Relaxed structures: InGa3P2As2

In InGa3P2As2, one P atom in 8 (next to 3 Ga and 1 In) was replaced by N, Ge or Se. All runs used one cell of 32 atoms, in which the atoms and the lattice relaxed.

InGa3P2As2 (R3m), relaxed in LDA (GPAW):
{"group": "R3m", "cell": {"a": 3.975, "c": 39.116}, "sites": [["As", "3a", 0, 0, 0.4416], ["As", "3a", 0, 0, 0.9364], ["Ga", "3a", 0, 0, 0.2489], ["Ga", "3a", 0, 0, 0.5035], ["Ga", "3a", 0, 0, 0.9987], ["In", "3a", 0, 0, 0.7482], ["P", "3a", 0, 0, 0.1887], ["P", "3a", 0, 0, 0.684]]}

InGa3P2As2 (R3m), relaxed in GAM (VASP):
{"group": "R3m", "cell": {"a": 4.081, "c": 40.184}, "sites": [["As", "3a", 0, 0, 0.4415], ["As", "3a", 0, 0, 0.9363], ["Ga", "3a", 0, 0, 0.2483], ["Ga", "3a", 0, 0, 0.5038], ["Ga", "3a", 0, 0, 0.999], ["In", "3a", 0, 0, 0.7481], ["P", "3a", 0, 0, 0.1888], ["P", "3a", 0, 0, 0.6841]]}

N substituting for P (next to 3 Ga and 1 In) in InGa3P2As2 (R3m), 1 in 8, relaxed in r2SCAN (VASP):
{"group": "R3m", "cell": {"a": 7.923, "c": 39.161}, "sites": [["As", "3a", 0, 0, 0.4419], ["As", "3a", 0, 0, 0.937], ["As", "9b", 0.0111, 0.5055, 0.4408], ["As", "9b", 0.1695, 0.3391, 0.2711], ["Ga", "3a", 0, 0, 0.2512], ["Ga", "3a", 0, 0, 0.5036], ["Ga", "3a", 0, 0, 0.9997], ["Ga", "9b", 0.0024, 0.5012, 0.5034], ["Ga", "9b", 0.1671, 0.3341, 0.5822], ["Ga", "9b", 0.1844, 0.3688, 0.3339], ["In", "3a", 0, 0, 0.7397], ["In", "9b", 0.003, 0.5015, 0.7478], ["N", "3a", 0, 0, 0.6827], ["P", "3a", 0, 0, 0.1894], ["P", "9b", 0.0001, 0.5001, 0.6836], ["P", "9b", 0.0002, 0.5001, 0.1889]]}

N substituting for P (next to 3 Ga and 1 In) in InGa3P2As2 (R3m), 1 in 8, relaxed in PBEsol (VASP):
{"group": "R3m", "cell": {"a": 7.905, "c": 39.075}, "sites": [["As", "3a", 0, 0, 0.0629], ["As", "3a", 0, 0, 0.5582], ["As", "9b", 0.006, 0.503, 0.0622], ["As", "9b", 0.1724, 0.3449, 0.8926], ["Ga", "3a", 0, 0, 0], ["Ga", "3a", 0, 0, 0.4964], ["Ga", "3a", 0, 0, 0.7486], ["Ga", "9b", 0.0011, 0.5005, 0.7512], ["Ga", "9b", 0.0365, 0.5182, 0.9993], ["Ga", "9b", 0.1678, 0.3356, 0.8299], ["In", "3a", 0, 0, 0.2604], ["In", "9b", 0.1683, 0.3366, 0.5857], ["N", "3a", 0, 0, 0.3173], ["P", "3a", 0, 0, 0.8105], ["P", "9b", 0.0006, 0.5003, 0.3166], ["P", "9b", 0.1668, 0.3336, 0.1445]]}

N substituting for P (next to 3 Ga and 1 In) in InGa3P2As2 (R3m), 1 in 8, relaxed in GAM (VASP):
{"group": "R3m", "cell": {"a": 8.09, "c": 39.919}, "sites": [["As", "3a", 0, 0, 0.4416], ["As", "3a", 0, 0, 0.9371], ["As", "9b", 0.0088, 0.5044, 0.4405], ["As", "9b", 0.1693, 0.3387, 0.2707], ["Ga", "3a", 0, 0, 0.0003], ["Ga", "3a", 0, 0, 0.2503], ["Ga", "3a", 0, 0, 0.5038], ["Ga", "9b", 0.0021, 0.5011, 0.5036], ["Ga", "9b", 0.1673, 0.3346, 0.5817], ["Ga", "9b", 0.1817, 0.3633, 0.3339], ["In", "3a", 0, 0, 0.7405], ["In", "9b", 0.0022, 0.5011, 0.7478], ["N", "3a", 0, 0, 0.6834], ["P", "3a", 0, 0, 0.1892], ["P", "9b", 0.0013, 0.5006, 0.6842], ["P", "9b", 0.1667, 0.3334, 0.5221]]}

Ge substituting for P (next to 3 Ga and 1 In) in InGa3P2As2 (R3m), 1 in 8, relaxed in r2SCAN (VASP):
{"group": "R3m", "cell": {"a": 7.999, "c": 39.767}, "sites": [["As", "3a", 0, 0, 0.4422], ["As", "3a", 0, 0, 0.9364], ["As", "9b", 0.0029, 0.5015, 0.9363], ["As", "9b", 0.1667, 0.3334, 0.7762], ["Ga", "3a", 0, 0, 0.2481], ["Ga", "3a", 0, 0, 0.5041], ["Ga", "3a", 0, 0, 0.9984], ["Ga", "9b", 0.0008, 0.5004, 0.9983], ["Ga", "9b", 0.0012, 0.5006, 0.2491], ["Ga", "9b", 0.1671, 0.3343, 0.8376], ["Ge", "3a", 0, 0, 0.6832], ["In", "3a", 0, 0, 0.7473], ["In", "9b", 0.001, 0.5005, 0.7472], ["P", "3a", 0, 0, 0.189], ["P", "9b", 0.1667, 0.3333, 0.5226], ["P", "9b", 0.1674, 0.3347, 0.0166]]}

Ge substituting for P (next to 3 Ga and 1 In) in InGa3P2As2 (R3m), 1 in 8, relaxed in PBEsol (VASP):
{"group": "R3m", "cell": {"a": 7.977, "c": 39.687}, "sites": [["As", "3a", 0, 0, 0.0636], ["As", "3a", 0, 0, 0.5579], ["As", "9b", 0.1668, 0.3336, 0.8904], ["As", "9b", 0.1683, 0.3366, 0.397], ["Ga", "3a", 0, 0, 0.0015], ["Ga", "3a", 0, 0, 0.4959], ["Ga", "3a", 0, 0, 0.7521], ["Ga", "9b", 0.0009, 0.5004, 0.4956], ["Ga", "9b", 0.1673, 0.3345, 0.3349], ["Ga", "9b", 0.1673, 0.3347, 0.0843], ["Ge", "3a", 0, 0, 0.3171], ["In", "3a", 0, 0, 0.253], ["In", "9b", 0.1672, 0.3345, 0.5864], ["P", "3a", 0, 0, 0.8111], ["P", "9b", 0.0014, 0.5007, 0.3168], ["P", "9b", 0.1667, 0.3333, 0.144]]}

Ge substituting for P (next to 3 Ga and 1 In) in InGa3P2As2 (R3m), 1 in 8, relaxed in GAM (VASP):
{"group": "R3m", "cell": {"a": 8.173, "c": 40.569}, "sites": [["As", "3a", 0, 0, 0.4417], ["As", "3a", 0, 0, 0.9366], ["As", "9b", 0.0038, 0.5019, 0.9361], ["As", "9b", 0.1673, 0.3345, 0.7758], ["Ga", "3a", 0, 0, 0.2472], ["Ga", "3a", 0, 0, 0.5042], ["Ga", "3a", 0, 0, 0.999], ["Ga", "9b", 0.0009, 0.5004, 0.2488], ["Ga", "9b", 0.0047, 0.5023, 0.9985], ["Ga", "9b", 0.1672, 0.3344, 0.8376], ["Ge", "3a", 0, 0, 0.6836], ["In", "3a", 0, 0, 0.7481], ["In", "9b", 0.0002, 0.5001, 0.7471], ["P", "3a", 0, 0, 0.1887], ["P", "9b", 0.1668, 0.3335, 0.5226], ["P", "9b", 0.1673, 0.3345, 0.0171]]}

Se substituting for P (next to 3 Ga and 1 In) in InGa3P2As2 (R3m), 1 in 8, relaxed in r2SCAN (VASP):
{"group": "R3m", "cell": {"a": 8.095, "c": 39.44}, "sites": [["As", "3a", 0, 0, 0.064], ["As", "3a", 0, 0, 0.5574], ["As", "9b", 0.0055, 0.5027, 0.558], ["As", "9b", 0.1668, 0.3336, 0.3979], ["Ga", "3a", 0, 0, 0.0017], ["Ga", "3a", 0, 0, 0.495], ["Ga", "3a", 0, 0, 0.7518], ["Ga", "9b", 0.0004, 0.5002, 0.4956], ["Ga", "9b", 0.0016, 0.5008, 0.7513], ["Ga", "9b", 0.1779, 0.3558, 0.3361], ["In", "3a", 0, 0, 0.2475], ["In", "9b", 0.0035, 0.5018, 0.2516], ["P", "3a", 0, 0, 0.8116], ["P", "9b", 0.0003, 0.5002, 0.8114], ["P", "9b", 0.167, 0.334, 0.6496], ["Se", "3a", 0, 0, 0.3164]]}

Se substituting for P (next to 3 Ga and 1 In) in InGa3P2As2 (R3m), 1 in 8, relaxed in PBEsol (VASP):
{"group": "R3m", "cell": {"a": 8.073, "c": 39.328}, "sites": [["As", "3a", 0, 0, 0.4426], ["As", "3a", 0, 0, 0.9361], ["As", "9b", 0, 0.5, 0.9354], ["As", "9b", 0.1696, 0.3392, 0.7754], ["Ga", "3a", 0, 0, 0.2482], ["Ga", "3a", 0, 0, 0.505], ["Ga", "3a", 0, 0, 0.9984], ["Ga", "9b", 0.022, 0.511, 0.9973], ["Ga", "9b", 0.1668, 0.3337, 0.8379], ["Ga", "9b", 0.1675, 0.335, 0.5819], ["In", "3a", 0, 0, 0.7524], ["In", "9b", 0.1685, 0.337, 0.0816], ["P", "3a", 0, 0, 0.1884], ["P", "9b", 0.0011, 0.5006, 0.6837], ["P", "9b", 0.1668, 0.3337, 0.5219], ["Se", "3a", 0, 0, 0.6836]]}

Se substituting for P (next to 3 Ga and 1 In) in InGa3P2As2 (R3m), 1 in 8, relaxed in LDA (GPAW):
{"group": "R3m", "cell": {"a": 8.029, "c": 39.053}, "sites": [["As", "3a", 0, 0, 0.0638], ["As", "3a", 0, 0, 0.5578], ["As", "9b", 0.0001, 0.5001, 0.0645], ["As", "9b", 0.0054, 0.5027, 0.5584], ["Ga", "3a", 0, 0, 0.0013], ["Ga", "3a", 0, 0, 0.4953], ["Ga", "3a", 0, 0, 0.7516], ["Ga", "9b", 0.0002, 0.5001, 0.4958], ["Ga", "9b", 0.0017, 0.5008, 0.7512], ["Ga", "9b", 0.1769, 0.3539, 0.3359], ["In", "3a", 0, 0, 0.2477], ["In", "9b", 0.0034, 0.5017, 0.2515], ["P", "3a", 0, 0, 0.8118], ["P", "9b", 0.0004, 0.5002, 0.8117], ["P", "9b", 0.1674, 0.3347, 0.6492], ["Se", "3a", 0, 0, 0.3162]]}

Se substituting for P (next to 3 Ga and 1 In) in InGa3P2As2 (R3m), 1 in 8, relaxed in GAM (VASP):
{"group": "R3m", "cell": {"a": 8.257, "c": 40.295}, "sites": [["As", "3a", 0, 0, 0.0643], ["As", "3a", 0, 0, 0.5581], ["As", "9b", 0.0062, 0.5031, 0.5582], ["As", "9b", 0.167, 0.3341, 0.3977], ["Ga", "3a", 0, 0, 0.002], ["Ga", "3a", 0, 0, 0.4954], ["Ga", "3a", 0, 0, 0.7524], ["Ga", "9b", 0.0008, 0.5004, 0.752], ["Ga", "9b", 0.0008, 0.5004, 0.4955], ["Ga", "9b", 0.1786, 0.3572, 0.3357], ["In", "3a", 0, 0, 0.2465], ["In", "9b", 0.0031, 0.5016, 0.2517], ["P", "3a", 0, 0, 0.8115], ["P", "9b", 0.1667, 0.3333, 0.6492], ["P", "9b", 0.1667, 0.3334, 0.1448], ["Se", "3a", 0, 0, 0.3155]]}
